Relaxed structures: CuInGeSe4

Biaxial strain was applied to CuInGeSe4 in the (001) plane. Positive strain is tensile. The atoms and the rest of the lattice relaxed, so that the only stress is the imposed one.

CuInGeSe4 (I-4), relaxed in AM05 (VASP):
{"group": "I-4", "cell": {"a": 5.777, "c": 10.688}, "sites": [["Cu", "2c", 0, 0.5, 0.25], ["Ge", "2b", 0, 0, 0.5], ["In", "2d", 0, 0.5, 0.75], ["Se", "8g", 0.2324, 0.2651, 0.1142]]}

CuInGeSe4 (I-4), relaxed in PBE+D3(BJ) (CP2K):
{"group": "I-4", "cell": {"a": 5.716, "c": 10.783}, "sites": [["Cu", "2c", 0, 0.5, 0.25], ["Ge", "2b", 0, 0, 0.5], ["In", "2d", 0, 0.5, 0.75], ["Se", "8g", 0.224, 0.2567, 0.111]]}

CuInGeSe4 (I-4), -2% biaxial strain in the (001) plane, relaxed in r2SCAN (VASP):
{"group": "I-4", "cell": {"a": 5.688, "c": 10.951}, "sites": [["Cu", "2c", 0, 0.5, 0.25], ["Ge", "2b", 0, 0, 0.5], ["In", "2d", 0, 0.5, 0.75], ["Se", "8g", 0.2317, 0.2625, 0.1137]]}

CuInGeSe4 (I-4), -2% biaxial strain in the (001) plane, relaxed in PBEsol (Quantum ESPRESSO) (doubtful):
{"group": "I-4", "cell": {"a": 5.599, "c": 10.885}, "sites": [["Cu", "2c", 0, 0.5, 0.25], ["Ge", "2b", 0, 0, 0.5], ["In", "2d", 0, 0.5, 0.75], ["Se", "8g", 0.2226, 0.257, 0.1119]]}

CuInGeSe4 (I-4), -2% biaxial strain in the (001) plane, relaxed in AM05 (VASP):
{"group": "I-4", "cell": {"a": 5.664, "c": 10.923}, "sites": [["Cu", "2c", 0, 0.5, 0.25], ["Ge", "2b", 0, 0, 0.5], ["In", "2d", 0, 0.5, 0.75], ["Se", "8g", 0.2281, 0.2616, 0.1136]]}

CuInGeSe4 (I-4), -2% biaxial strain in the (001) plane, relaxed in PBE+D3(BJ) (CP2K):
{"group": "I-4", "cell": {"a": 5.602, "c": 11.041}, "sites": [["Cu", "2c", 0, 0.5, 0.25], ["Ge", "2b", 0, 0, 0.5], ["In", "2d", 0, 0.5, 0.75], ["Se", "8g", 0.22, 0.2533, 0.1108]]}

CuInGeSe4 (I-4), -1% biaxial strain in the (001) plane, relaxed in r2SCAN (VASP):
{"group": "I-4", "cell": {"a": 5.746, "c": 10.819}, "sites": [["Cu", "2c", 0, 0.5, 0.25], ["Ge", "2b", 0, 0, 0.5], ["In", "2d", 0, 0.5, 0.75], ["Se", "8g", 0.2337, 0.2641, 0.1139]]}

CuInGeSe4 (I-4), -1% biaxial strain in the (001) plane, relaxed in PBEsol (Quantum ESPRESSO) (doubtful):
{"group": "I-4", "cell": {"a": 5.656, "c": 10.754}, "sites": [["Cu", "2c", 0, 0.5, 0.25], ["Ge", "2b", 0, 0, 0.5], ["In", "2d", 0, 0.5, 0.75], ["Se", "8g", 0.2247, 0.2587, 0.1121]]}

CuInGeSe4 (I-4), -1% biaxial strain in the (001) plane, relaxed in AM05 (VASP):
{"group": "I-4", "cell": {"a": 5.721, "c": 10.804}, "sites": [["Cu", "2c", 0, 0.5, 0.25], ["Ge", "2b", 0, 0, 0.5], ["In", "2d", 0, 0.5, 0.75], ["Se", "8g", 0.2303, 0.2634, 0.1139]]}

CuInGeSe4 (I-4), -1% biaxial strain in the (001) plane, relaxed in PBE+D3(BJ) (CP2K):
{"group": "I-4", "cell": {"a": 5.659, "c": 10.909}, "sites": [["Cu", "2c", 0, 0.5, 0.25], ["Ge", "2b", 0, 0, 0.5], ["In", "2d", 0, 0.5, 0.75], ["Se", "8g", 0.2219, 0.255, 0.1109]]}

CuInGeSe4 (I-4), +1% biaxial strain in the (001) plane, relaxed in r2SCAN (VASP):
{"group": "I-4", "cell": {"a": 5.862, "c": 10.572}, "sites": [["Cu", "2c", 0, 0.5, 0.25], ["Ge", "2b", 0, 0, 0.5], ["In", "2d", 0, 0.5, 0.75], ["Se", "8g", 0.2328, 0.7379, 0.3854]]}

CuInGeSe4 (I-4), +1% biaxial strain in the (001) plane, relaxed in PBEsol (Quantum ESPRESSO) (doubtful):
{"group": "I-4", "cell": {"a": 5.77, "c": 10.512}, "sites": [["Cu", "2c", 0, 0.5, 0.25], ["Ge", "2b", 0, 0, 0.5], ["In", "2d", 0, 0.5, 0.75], ["Se", "8g", 0.229, 0.2623, 0.1126]]}

CuInGeSe4 (I-4), +1% biaxial strain in the (001) plane, relaxed in AM05 (VASP):
{"group": "I-4", "cell": {"a": 5.837, "c": 10.563}, "sites": [["Cu", "2c", 0, 0.5, 0.25], ["Ge", "2b", 0, 0, 0.5], ["In", "2d", 0, 0.5, 0.75], ["Se", "8g", 0.2332, 0.7346, 0.3854]]}

CuInGeSe4 (I-4), +1% biaxial strain in the (001) plane, relaxed in PBE+D3(BJ) (CP2K):
{"group": "I-4", "cell": {"a": 5.773, "c": 10.65}, "sites": [["Cu", "2c", 0, 0.5, 0.25], ["Ge", "2b", 0, 0, 0.5], ["In", "2d", 0, 0.5, 0.75], ["Se", "8g", 0.2259, 0.2583, 0.1111]]}

CuInGeSe4 (I-4), +2% biaxial strain in the (001) plane, relaxed in r2SCAN (VASP):
{"group": "I-4", "cell": {"a": 5.92, "c": 10.443}, "sites": [["Cu", "2c", 0, 0.5, 0.25], ["Ge", "2b", 0, 0, 0.5], ["In", "2d", 0, 0.5, 0.75], ["Se", "8g", 0.2313, 0.74, 0.3851]]}

CuInGeSe4 (I-4), +2% biaxial strain in the (001) plane, relaxed in PBEsol (Quantum ESPRESSO) (doubtful):
{"group": "I-4", "cell": {"a": 5.827, "c": 10.376}, "sites": [["Cu", "2c", 0, 0.5, 0.25], ["Ge", "2b", 0, 0, 0.5], ["In", "2d", 0, 0.5, 0.75], ["Se", "8g", 0.231, 0.2638, 0.1128]]}

CuInGeSe4 (I-4), +2% biaxial strain in the (001) plane, relaxed in AM05 (VASP):
{"group": "I-4", "cell": {"a": 5.895, "c": 10.442}, "sites": [["Cu", "2c", 0, 0.5, 0.25], ["Ge", "2b", 0, 0, 0.5], ["In", "2d", 0, 0.5, 0.75], ["Se", "8g", 0.2316, 0.7368, 0.3851]]}

CuInGeSe4 (I-4), +2% biaxial strain in the (001) plane, relaxed in PBE+D3(BJ) (CP2K):
{"group": "I-4", "cell": {"a": 5.83, "c": 10.517}, "sites": [["Cu", "2c", 0, 0.5, 0.25], ["Ge", "2b", 0, 0, 0.5], ["In", "2d", 0, 0.5, 0.75], ["Se", "8g", 0.2279, 0.2599, 0.1112]]}

CuInGeSe4 (I-4), +2% biaxial strain in the (001) plane, other dimensions held, relaxed in r2SCAN (VASP):
{"group": "I-4", "cell": {"a": 5.92, "c": 10.7}, "sites": [["Cu", "2c", 0, 0.5, 0.25], ["Ge", "2b", 0, 0, 0.5], ["In", "2d", 0, 0.5, 0.75], ["Se", "8g", 0.2296, 0.7419, 0.3838]]}

CuInGeSe4 (I-4), +2% biaxial strain in the (001) plane, other dimensions held, relaxed in PBEsol (Quantum ESPRESSO) (doubtful):
{"group": "I-4", "cell": {"a": 5.827, "c": 10.651}, "sites": [["Cu", "2c", 0, 0.5, 0.25], ["Ge", "2b", 0, 0, 0.5], ["In", "2d", 0, 0.5, 0.75], ["Se", "8g", 0.2332, 0.266, 0.1145]]}

CuInGeSe4 (I-4), +2% biaxial strain in the (001) plane, other dimensions held, relaxed in AM05 (VASP):
{"group": "I-4", "cell": {"a": 5.895, "c": 10.682}, "sites": [["Cu", "2c", 0, 0.5, 0.25], ["Ge", "2b", 0, 0, 0.5], ["In", "2d", 0, 0.5, 0.75], ["Se", "8g", 0.2297, 0.7387, 0.3836]]}

CuInGeSe4 (I-4), +2% biaxial strain in the (001) plane, other dimensions held, relaxed in PBE+D3(BJ) (CP2K):
{"group": "I-4", "cell": {"a": 5.83, "c": 10.78}, "sites": [["Cu", "2c", 0, 0.5, 0.25], ["Ge", "2b", 0, 0, 0.5], ["In", "2d", 0, 0.5, 0.75], ["Se", "8g", 0.2297, 0.2616, 0.1127]]}
